Hexagonal LaAg3Zn2 from first principles

This crystal was modelled from LaPt3Zn2 (P6/mmm) by replacing Pt by Ag.

Structure relaxed by r2SCAN in a DFT program. Relaxed separately: the hybrid HSE06.

Computing times, on virtual CPUs of a shared AMD EPYC server
Method | k-points | One run
r2SCAN | 8×8×9 | 34 s on 1 CPU
r2SCAN (second run) | 8×8×9 | 23 s on 1 CPU
HSEsol | 7×7×7 | 30 s on 6 CPUs
HSE06 | 7×7×7 | 33 s on 6 CPUs
One run is the wall time to compute the 6-atom cell from scratch, at fixed geometry with those k-points, plus any analysis of its bands, orbitals and charges, which differs between methods.

The plasma energy is the unscreened one, from the bands' slopes on the Fermi surface, which was sampled on a fine grid of its own, and not on the k-mesh. It is not the plasmon's energy, which is shifted by transitions between bands. Among metals that have been measured, Drude fits to optical data mostly come within 10% of such values for simple and noble metals. They are up to about 40% lower for transition metals and their compounds, and lower still for strongly correlated ones. The mean over directions is a root mean square, and can be far from the value in any one direction: here the values in the basal plane and along c differ by a factor of up to 1.7. The product ρλ of resistivity and mean free path follows from the Fermi surface alone, which was sampled on a fine grid of its own, and not on the k-mesh. It assumes one mean free path λ for all electrons, and gives neither ρ nor λ by itself. The smaller it is, the less resistivity a thin film's or wire's surfaces add. As a guide to real films it is rough: among metals that have been measured, fits to resistivity against thickness match it for some, and are larger for most, at times tenfold. The mean over directions is a harmonic one, and can be far from the value in any one direction: here the values in the basal plane and along c differ by a factor of up to 2.2. HSE06 tends to make a metal's bands too wide and its moments too large, so a GGA is often nearer to measurement.

The crystal is hexagonal (P6/mmm). Its primitive cell in extended XYZ format, in Å:
6
Lattice="5.6797 0 0 -2.8398 4.9188 0 0 0 4.288" pbc="T T T"
Zn 0 3.279 0
Zn 2.84 1.64 0
La 0 0 0
Ag 2.84 0 2.144
Ag 1.42 2.459 2.144
Ag -1.42 2.459 2.144

Property | Method and value
Formation energy (eV/atom) | r2SCAN gives −0.229, HSE06 gives −0.239
Volume per atom (Å³) | r2SCAN gives 19.97, HSE06 gives 20.50
Drude plasma energy (mean over directions), in eV | r2SCAN gives 4.71
Resistivity times mean free path, ρλ (mean over directions), in 10⁻¹⁶ Ω m² | r2SCAN gives 13.4

It has no band gap in r2SCAN. It has none in HSEsol or HSE06 either.

At 0 K, PBEsol in a DFT program finds no imaginary vibration in a supercell of 72 atoms.